Crystal record: Ta2CoMo6 (C2/m)

Ta2CoMo6 was modelled from Ta2WMo6 (C2/m) by replacing W by Co.

The geometry is from r2SCAN (500 eV cutoff) under symmetry constraints. Values from the hybrid HSE06 and PBEsol follow a separate relaxation.

Computing times, on virtual CPUs of a shared Intel Xeon server
Method | k-points | One run
r2SCAN | 8×8×7 | 2.3 min on 8 CPUs
PBEsol | 8×8×7 | 90 s on 8 CPUs
r2SCAN (second run) | 8×8×7 | 3.4 min on 4 CPUs
HSE06 | 8×8×7 | 5.1 min on 16 CPUs
HSE12s | 8×8×7 | 5.5 min on 16 CPUs
One run is the wall time to compute the 9-atom cell from scratch, at fixed geometry with those k-points, plus any analysis of its bands, orbitals and charges, which differs between methods.

r2SCAN tends to overstate a metal's moments. HSE06 tends to make a metal's bands too wide and its moments too large, so a GGA is often nearer to measurement. The density of states is a broadened average over interpolated bands, and can be 20% or more from the value at the Fermi level itself. Bulk Ta2CoMo6 was computed with parallel spins. At its relaxed geometry under PBEsol, the lower of two antiparallel starts ends within 15 meV per magnetic atom, so the true order is left open. That test may not hold for r2SCAN, which finds much larger moments.

{"space_group": "C2/m (No. 12)", "abc_angstrom": [13.146, 4.464, 5.189], "angles": [90, 111.7, 90], "sites": [["Mo", "4i", 0.2214, 0, 0.1156], ["Mo", "4i", 0.6655, 0, 0.3265], ["Mo", "4i", 0.448, 0, 0.2262], ["Ta", "4i", 0.1128, 0, 0.5561], ["Co", "2a", 0, 0, 0]]}

Formation energy (eV/atom): r2SCAN gives 0.020, HSE06 gives 0.002, PBEsol gives 0.030
Spin moment per atom (μB): r2SCAN gives 0.25, HSE06 gives 0.27, PBEsol gives 0.18
Volume per atom (Å³): r2SCAN gives 15.72, HSE06 gives 15.66, PBEsol gives 15.34
Density of states at E_F (states/eV per atom): r2SCAN gives 0.70, HSE06 gives 0.52, PBEsol gives 0.87

It has no band gap in r2SCAN, and the states at the Fermi level are mainly Mo d and Ta d. It has none in HSE06 or HSE12s either.

At 0 K, the machine-learned potential PET-OMat-S finds no imaginary vibration in a supercell of 72 atoms.